Relaxed structures: MgO

The outermost plane of Mg on both faces of a (001) film of MgO was replaced by Ni or Zn. The film has 8 atoms in its cell. They relaxed, at the in-plane lattice that an earlier step gave it.

A (001) film of MgO, about 8 Å thick, relaxed in r2SCAN (VASP):
8
Lattice="2.9663 0 0 0 2.9663 0 0 0 19.3164" pbc="T T F"
O 0 0 6.488
Mg 1.483 1.483 6.533
Mg 0 0 8.606
O 1.483 1.483 8.613
O 0 0 10.703
Mg 1.483 1.483 10.711
Mg 0 0 12.783
O 1.483 1.483 12.828

A (001) film of MgO, about 8 Å thick, relaxed in r2SCAN+rVV10 (VASP):
8
Lattice="2.9663 0 0 0 2.9663 0 0 0 19.3164" pbc="T T F"
O 0 0 6.495
Mg 1.483 1.483 6.538
Mg 0 0 8.608
O 1.483 1.483 8.616
O 0 0 10.701
Mg 1.483 1.483 10.708
Mg 0 0 12.778
O 1.483 1.483 12.822

A (001) film of MgO, about 8 Å thick, with Ni for the outermost Mg, spin-polarized, relaxed in r2SCAN (VASP):
8
Lattice="2.9663 0 0 0 2.9663 0 0 0 19.344" pbc="T T F"
O 0 0 6.54
Ni 1.483 1.483 6.57
Mg 0 0 8.596
O 1.483 1.483 8.638
O 0 0 10.706
Mg 1.483 1.483 10.748
Ni 0 0 12.774
O 1.483 1.483 12.804

A (001) film of MgO, about 8 Å thick, with Ni for the outermost Mg, spin-polarized, relaxed in r2SCAN+rVV10 (VASP):
8
Lattice="2.9663 0 0 0 2.9663 0 0 0 19.344" pbc="T T F"
O 0 0 6.548
Ni 1.483 1.483 6.578
Mg 0 0 8.599
O 1.483 1.483 8.641
O 0 0 10.703
Mg 1.483 1.483 10.745
Ni 0 0 12.766
O 1.483 1.483 12.796

A (001) film of MgO, about 8 Å thick, with Zn for the outermost Mg, relaxed in r2SCAN (VASP):
8
Lattice="2.9663 0 0 0 2.9663 0 0 0 19.344" pbc="T T F"
O 0 0 6.474
Zn 1.483 1.483 6.495
Mg 0 0 8.6
O 1.483 1.483 8.635
O 0 0 10.709
Mg 1.483 1.483 10.744
Zn 0 0 12.849
O 1.483 1.483 12.87

A (001) film of MgO, about 8 Å thick, with Zn for the outermost Mg, relaxed in r2SCAN+rVV10 (VASP):
8
Lattice="2.9663 0 0 0 2.9663 0 0 0 19.344" pbc="T T F"
O 0 0 6.482
Zn 1.483 1.483 6.501
Mg 0 0 8.603
O 1.483 1.483 8.637
O 0 0 10.707
Mg 1.483 1.483 10.741
Zn 0 0 12.843
O 1.483 1.483 12.862
